Relaxed structures: Nb2Cr2CN2

In Nb2Cr2CN2, every Cr atom was replaced by Mo or W. Each began in the structure of Nb2Cr2CN2, and the atoms and the lattice relaxed within its symmetry.

Nb2Cr2CN2 (Imm2), spin-polarized, relaxed in PBEsol (doubtful):
{"group": "Imm2", "cell": {"a": 4.176, "b": 4.273, "c": 8.284}, "sites": [["C", "2b", 0, 0.5, 0.7398], ["Cr", "2a", 0, 0, 0.2462], ["Cr", "2b", 0, 0.5, 0.5005], ["N", "2a", 0, 0, 0.0053], ["N", "2b", 0, 0.5, 0.2578], ["Nb", "2a", 0, 0, 0.7526], ["Nb", "2b", 0, 0.5, 0.9977]]}

Nb2Cr2CN2 (Imm2), spin-polarized, relaxed in HSE06:
{"group": "Imm2", "cell": {"a": 4.242, "b": 4.313, "c": 8.504}, "sites": [["C", "2b", 0, 0.5, 0.7438], ["Cr", "2a", 0, 0, 0.2493], ["Cr", "2b", 0, 0.5, 0.5004], ["N", "2a", 0, 0, 0.0038], ["N", "2b", 0, 0.5, 0.2519], ["Nb", "2a", 0, 0, 0.7547], ["Nb", "2b", 0, 0.5, 0.9961]]}

Nb2Mo2CN2 (Imm2), relaxed in r2SCAN:
{"group": "Imm2", "cell": {"a": 4.309, "b": 4.344, "c": 8.66}, "sites": [["C", "2b", 0, 0.5, 0.737], ["Mo", "2a", 0, 0, 0.2742], ["Mo", "2b", 0, 0.5, 0.4922], ["N", "2a", 0, 0, 0.0083], ["N", "2b", 0, 0.5, 0.2415], ["Nb", "2a", 0, 0, 0.7564], ["Nb", "2b", 0, 0.5, 0.9904]]}

Nb2Mo2CN2 (Imm2), relaxed in PBEsol:
{"group": "Imm2", "cell": {"a": 4.287, "b": 4.32, "c": 8.573}, "sites": [["C", "2b", 0, 0.5, 0.7391], ["Mo", "2a", 0, 0, 0.2679], ["Mo", "2b", 0, 0.5, 0.4932], ["N", "2a", 0, 0, 0.0078], ["N", "2b", 0, 0.5, 0.2438], ["Nb", "2a", 0, 0, 0.7559], ["Nb", "2b", 0, 0.5, 0.9923]]}

Nb2Mo2CN2 (Imm2), relaxed in HSE06:
{"group": "Imm2", "cell": {"a": 4.282, "b": 4.316, "c": 8.589}, "sites": [["C", "2b", 0, 0.5, 0.7379], ["Mo", "2a", 0, 0, 0.2737], ["Mo", "2b", 0, 0.5, 0.4921], ["N", "2a", 0, 0, 0.0081], ["N", "2b", 0, 0.5, 0.242], ["Nb", "2a", 0, 0, 0.7557], ["Nb", "2b", 0, 0.5, 0.9905]]}

Nb2W2CN2 (Imm2), relaxed in PBEsol:
{"group": "Imm2", "cell": {"a": 4.288, "b": 4.321, "c": 8.592}, "sites": [["C", "2b", 0, 0.5, 0.7369], ["N", "2a", 0, 0, 0.0105], ["N", "2b", 0, 0.5, 0.2429], ["Nb", "2a", 0, 0, 0.7543], ["Nb", "2b", 0, 0.5, 0.9906], ["W", "2a", 0, 0, 0.2721], ["W", "2b", 0, 0.5, 0.4927]]}

Nb2W2CN2 (Imm2), relaxed in HSE06:
{"group": "Imm2", "cell": {"a": 4.288, "b": 4.325, "c": 8.593}, "sites": [["C", "2b", 0, 0.5, 0.7366], ["N", "2a", 0, 0, 0.0101], ["N", "2b", 0, 0.5, 0.2423], ["Nb", "2a", 0, 0, 0.7529], ["Nb", "2b", 0, 0.5, 0.99], ["W", "2a", 0, 0, 0.2757], ["W", "2b", 0, 0.5, 0.4923]]}

Nb2W2CN2 (Imm2), held on the lattice of Nb2Cr2CN2, relaxed in r2SCAN:
{"group": "Imm2", "cell": {"a": 4.242, "b": 4.326, "c": 8.467}, "sites": [["C", "2b", 0, 0.5, 0.7371], ["N", "2a", 0, 0, 0.0107], ["N", "2b", 0, 0.5, 0.2424], ["Nb", "2a", 0, 0, 0.7499], ["Nb", "2b", 0, 0.5, 0.9911], ["W", "2a", 0, 0, 0.2756], ["W", "2b", 0, 0.5, 0.4933]]}

Nb2W2CN2 (Imm2), held on the lattice of Nb2Cr2CN2, relaxed in PBEsol:
{"group": "Imm2", "cell": {"a": 4.175, "b": 4.273, "c": 8.286}, "sites": [["C", "2b", 0, 0.5, 0.7403], ["N", "2a", 0, 0, 0.0087], ["N", "2b", 0, 0.5, 0.2448], ["Nb", "2a", 0, 0, 0.7481], ["Nb", "2b", 0, 0.5, 0.9936], ["W", "2a", 0, 0, 0.2697], ["W", "2b", 0, 0.5, 0.4948]]}

Nb2W2CN2 (Imm2), held on the lattice of Nb2Cr2CN2, relaxed in HSE06:
{"group": "Imm2", "cell": {"a": 4.242, "b": 4.313, "c": 8.503}, "sites": [["C", "2b", 0, 0.5, 0.7375], ["N", "2a", 0, 0, 0.01], ["N", "2b", 0, 0.5, 0.2426], ["Nb", "2a", 0, 0, 0.7511], ["Nb", "2b", 0, 0.5, 0.9908], ["W", "2a", 0, 0, 0.2751], ["W", "2b", 0, 0.5, 0.4929]]}
